Monoclinic K3LiH4O4 from first principles

K3LiH4O4 was modelled from Na3LiH4O4 (Pm; itself made from NaOH by substitution) by replacing Na by K.

How was it computed?
The geometry is from PBEsol (VASP, 520 eV cutoff) under symmetry constraints. Single-point runs followed with r2SCAN (VASP). Values from the machine-learned potential SevenNet-l3i5 follow a separate relaxation.

Computing times, on virtual CPUs of a shared server
Method | k-points | One run
PBEsol (VASP) | 6×6×2 | 2.9 min on 1 CPU
r2SCAN (VASP) | 6×6×2 | 6.8 min on 1 CPU
SevenNet-l3i5 | n/a | under 1 s on 1 CPU
One run is the wall time to compute the 12-atom cell from scratch, at fixed geometry with those k-points, plus any analysis of its bands, orbitals and charges, which differs between methods.

An atom moved by 0.8 Å as the cell relaxed, so its bonds may not be those that it was built with. The cell's proportions changed by 26% as it relaxed. A machine-learned potential finds that this structure, once disturbed, distorts and gains at least 13 meV per atom.

Where are the atoms?
The crystal is monoclinic (Pm). Its primitive cell in extended XYZ format, in Å:
12
Lattice="-3.9966 0 0.4012 0 -3.7314 0 -0.2235 0 10.7069" pbc="T T T"
H -2.813 -1.866 8.802
H -2.831 0 8.097
H -1.634 -1.866 3.148
H -1.764 0 2.335
Li -2.004 -1.866 0.77
O -3.343 0 7.263
O -2.324 -1.866 9.646
O -1.914 0 1.368
O -1.535 -1.866 4.119
K -1.289 -1.866 6.654
K -0.358 0 9.894
K -3.513 0 4.553

What is known of its stability?
At 0 K, SevenNet-l3i5 finds it unstable, with imaginary vibration at the zone centre (down to 406i cm⁻¹).

What does the calculation predict?
Property | Method and value
Band gap (eV) | PBEsol gives 3.12, r2SCAN gives 3.72
Formation energy (eV/atom) | PBEsol gives −1.398, SevenNet-l3i5 gives −1.343
Volume per atom (Å³) | PBEsol gives 13.28, SevenNet-l3i5 gives 14.52
Harmonic-mean electron mass (m_e) | PBEsol gives 0.561

In PBEsol the gap is nearly direct; the valence edge is mainly O p; the conduction edge is mainly O s and K s.